Monoclinic Ag2MnSiSSe3 from first principles

This crystal was derived from Ag2CdSiSSe3 (Cm) by replacing Cd by Mn.

PBEsol: plane-wave DFT (VASP), gave the structure
HSE06: hybrid DFT (VASP), at the PBEsol geometry
MACE-MPA-0: machine-learned potential, relaxed for itself

Computing times, on virtual CPUs of a shared Intel Xeon server
Method | k-points | One run
PBEsol (VASP) | 5×5×5 | 3.5 min on 2 CPUs
r2SCAN (VASP) | 5×5×5 | 4 min on 8 CPUs
HSE06 (VASP) | 3×3×3 | 7.6 min on 16 CPUs
MACE-MPA-0 | n/a | under 1 s on 1 CPU
One run is the wall time to compute the 8-atom cell from scratch, at fixed geometry with those k-points, plus any analysis of its bands, orbitals and charges, which differs between methods. Semilocal runs correct the energies, forces and stresses of HSE06 (VASP) for a coarse k-mesh, and a single run's time leaves them out.

The formation energy's elemental references include antiferromagnetic fcc Mn and the S8 molecule. The HSE06 k-mesh is coarse, which can put its gap about 0.05 eV off. Bulk Ag2MnSiSSe3 was computed with parallel spins. At its relaxed geometry under PBEsol, one antiparallel start ends within 15 meV per magnetic atom, so the true order is left open.

Band gap (eV): PBEsol gives 0.43, HSE06 gives 1.81
Formation energy (eV/atom): PBEsol gives −0.278, MACE-MPA-0 gives −0.357
Spin moment per atom (μB): PBEsol gives 0.63, HSE06 gives 0.62
Volume per atom (Å³): PBEsol gives 22.99, MACE-MPA-0 gives 24.56
Bulk modulus (GPa): PBEsol gives 62, MACE-MPA-0 gives 48
Harmonic-mean electron mass (m_e): PBEsol gives 0.785, HSE06 gives 0.237

In PBEsol the valence edge is mainly Se p and Ag d.

At 0 K, PBEsol finds no imaginary vibration at the zone centre.

data_Ag2MnSiSSe3
_symmetry_space_group_name_H-M 'Cm'
_symmetry_Int_Tables_number 8
_cell_length_a 7.864
_cell_length_b 7.953
_cell_length_c 7.069
_cell_angle_alpha 90
_cell_angle_beta 123.71
_cell_angle_gamma 90
loop_
_atom_site_label
_atom_site_fract_x
_atom_site_fract_y
_atom_site_fract_z
Si1 0.0003 0 0.5127
S1 0.8797 0 0.7221
Se1 0.3521 0 0.7453
Se2 0.3917 0.2643 0.2869
Ag1 0.498 0.268 0.999
Mn1 0.5153 0 0.5223